Relaxed structures: MgZn3O4

Shear strain was applied to MgZn3O4 between [010] and [100]. The strain is the decrease of the right angle between them, in hundredths of a radian. Indices refer to the conventional cell of the ordered crystal (Cm). On the hexagonal axes of the simpler crystal in which Mg and Zn aren't told apart, [010] is of the type <11-20> and [100] is of the type <10-12>. Only the atoms relaxed in the strained cells.

MgZn3O4 (Cm), relaxed in LDA (CP2K):
{"group": "Cm", "cell": {"a": 11.717, "b": 3.232, "c": 5.558, "beta": 118.31}, "sites": [["Mg", "2a", 0.0024, 0.5, 0.8328], ["O", "2a", 0.0587, 0.5, 0.2272], ["O", "2a", 0.0604, 0, 0.7267], ["O", "2a", 0.3084, 0.5, 0.142], ["O", "2a", 0.3109, 0, 0.6427], ["Zn", "2a", 0.2486, 0.5, 0.4188], ["Zn", "2a", 0.2502, 0, 0.9147], ["Zn", "2a", 0.4998, 0.5, 0.3345]]}

MgZn3O4 (Cm), +1.8% shear strain between [010] and [100], relaxed in r2SCAN (VASP):
8
Lattice="3.2545 0.0293 0 0.024 2.6669 4.9414 -1.6803 -5.9133 -0.0053" pbc="T T T"
Zn 1.602 -2.705 0.42
Mg -0.041 -5.431 0.818
O 1.58 -4.464 1.34
O 1.613 -1.254 1.756
Zn -0.014 -1.407 2.871
Zn -1.653 -4.136 3.277
O -0.035 -3.14 3.832
O -0.001 0.028 4.239

MgZn3O4 (Cm), +1.8% shear strain between [010] and [100], relaxed in PBEsol (VASP):
8
Lattice="3.2552 0.0293 0 0.024 2.6644 4.936 -1.6807 -5.9174 -0.0001" pbc="T T T"
Zn 1.604 -2.711 0.422
Mg -0.041 -5.435 0.825
O 1.58 -4.461 1.346
O 1.616 -1.261 1.758
Zn -0.01 -1.413 2.869
Zn -1.658 -4.141 3.281
O -0.039 -3.145 3.827
O 0 0.026 4.235

MgZn3O4 (Cm), +1.8% shear strain between [010] and [100], relaxed in LDA (CP2K):
8
Lattice="3.2318 0.0291 0 0.0238 2.6401 4.89 -1.6686 -5.8737 0.0056" pbc="T T T"
Zn 1.591 -2.687 0.421
Mg -0.039 -5.387 0.821
O 1.57 -4.414 1.342
O 1.602 -1.256 1.749
Zn -0.012 -1.413 2.844
Zn 0.025 1.752 3.255
O -0.037 -3.132 3.784
O -0.001 0.018 4.198

MgZn3O4 (Cm), +3.6% shear strain between [010] and [100], relaxed in r2SCAN (VASP):
8
Lattice="3.2545 0.0586 0.0001 0.0479 2.6669 4.9414 -1.7335 -5.9279 -0.0053" pbc="T T T"
Zn 1.58 -2.691 0.419
Mg -0.084 -5.432 0.819
O 1.531 -4.45 1.341
O 1.603 -1.241 1.756
Zn -0.024 -1.407 2.871
Zn -1.684 -4.149 3.277
O -0.074 -3.14 3.833
O 0 0.029 4.239

MgZn3O4 (Cm), +3.6% shear strain between [010] and [100], relaxed in PBEsol (VASP):
8
Lattice="3.2552 0.0586 0 0.048 2.6644 4.936 -1.7339 -5.9321 -0.0001" pbc="T T T"
Zn 1.58 -2.696 0.422
Mg -0.083 -5.435 0.825
O 1.532 -4.446 1.346
O 1.605 -1.246 1.757
Zn -0.021 -1.414 2.869
Zn -1.687 -4.156 3.281
O -0.077 -3.145 3.827
O 0 0.026 4.234

MgZn3O4 (Cm), +3.6% shear strain between [010] and [100], relaxed in LDA (CP2K):
8
Lattice="3.2318 0.0582 -0.0001 0.0476 2.6401 4.89 -1.7214 -5.8883 0.0056" pbc="T T T"
Zn 1.569 -2.672 0.419
Mg -0.083 -5.387 0.823
O 1.52 -4.399 1.343
O 1.593 -1.242 1.748
Zn -0.021 -1.414 2.843
Zn 0.047 1.753 3.256
O -0.075 -3.132 3.785
O 0 0.017 4.197

MgZn3O4 (Cm), +5.4% shear strain between [010] and [100], relaxed in r2SCAN (VASP):
8
Lattice="3.2545 0.0878 0.0001 0.0719 2.6669 4.9414 -1.7866 -5.9426 -0.0053" pbc="T T T"
Zn 1.556 -2.677 0.419
Mg -0.127 -5.433 0.82
O 1.481 -4.434 1.341
O 1.595 -1.227 1.755
Zn -0.03 -1.407 2.871
Zn -1.716 -4.163 3.277
O -0.113 -3.139 3.833
O 0 0.029 4.237

MgZn3O4 (Cm), +5.4% shear strain between [010] and [100], relaxed in PBEsol (VASP):
8
Lattice="3.2552 0.0879 0 0.0719 2.6644 4.936 -1.787 -5.9467 -0.0001" pbc="T T T"
Zn 1.556 -2.681 0.421
Mg -0.124 -5.435 0.826
O 1.484 -4.431 1.347
O 1.593 -1.232 1.757
Zn -0.032 -1.414 2.869
Zn -1.717 -4.17 3.281
O -0.115 -3.145 3.828
O 0 0.026 4.233

MgZn3O4 (Cm), +5.4% shear strain between [010] and [100], relaxed in LDA (CP2K):
8
Lattice="3.2318 0.0872 -0.0001 0.0714 2.6401 4.89 -1.7741 -5.9028 0.0056" pbc="T T T"
Zn 1.544 -2.658 0.419
Mg -0.123 -5.39 0.824
O 1.474 -4.384 1.342
O 1.58 -1.23 1.748
Zn -0.032 -1.413 2.845
Zn 0.071 1.755 3.255
O -0.113 -3.131 3.786
O -0.001 0.019 4.196
